Crystal record: MnCoAs (F-43m)

This crystal was modelled from MnPtSb (F-43m) by replacing Pt by Co, then replacing Sb by As.

How was it computed?
We optimised the atoms and lattice with plane-wave PBE in Quantum ESPRESSO, keeping the symmetry. For comparison we relaxed it with the machine-learned potential PET-OMat-S.

Computing times, on virtual CPUs of a shared server
Method | k-points | One run
PBE (Quantum ESPRESSO) | 12×12×12 | 76 s on 2 CPUs
r2SCAN (VASP) | 12×12×12 | not given
PET-OMat-S | n/a | under 1 s on 1 CPU
One run is the wall time to compute the 3-atom cell from scratch, at fixed geometry with those k-points, plus any analysis of its bands, orbitals and charges, which differs between methods.

The density of states is a broadened average over interpolated bands, and can be 20% or more from the value at the Fermi level itself. The formation energy's elemental references include antiferromagnetic fcc Mn. Bulk MnCoAs (MnCoAs) was computed with parallel spins. At its relaxed geometry under PBE, the lower of two antiparallel starts ends about 145 meV per magnetic atom higher, and no other order was tried.

Where are the atoms?
The crystal is cubic, F-43m (No. 216), with a = 5.541 Å. Its sites are Mn 4b (0, 0, 1/2); As 4a (0, 0, 0); Co 4d (1/4, 1/4, 3/4).

What is known of its stability?
At 0 K, PET-OMat-S finds no imaginary vibration in a supercell of 24 atoms.

What does the calculation predict?
Formation energy (eV/atom): PBE gives −0.178, PET-OMat-S gives −0.217
Spin moment per atom (μB): PBE gives 1.00
Volume per atom (Å³): PBE gives 14.18, PET-OMat-S gives 13.98
Bulk modulus (GPa): PET-OMat-S gives 137
Density of states within 0.4 eV of E_F (states/eV per atom): PBE gives 0.57

It has no band gap in PBE, and the states at the Fermi level are mainly Co d and Mn d.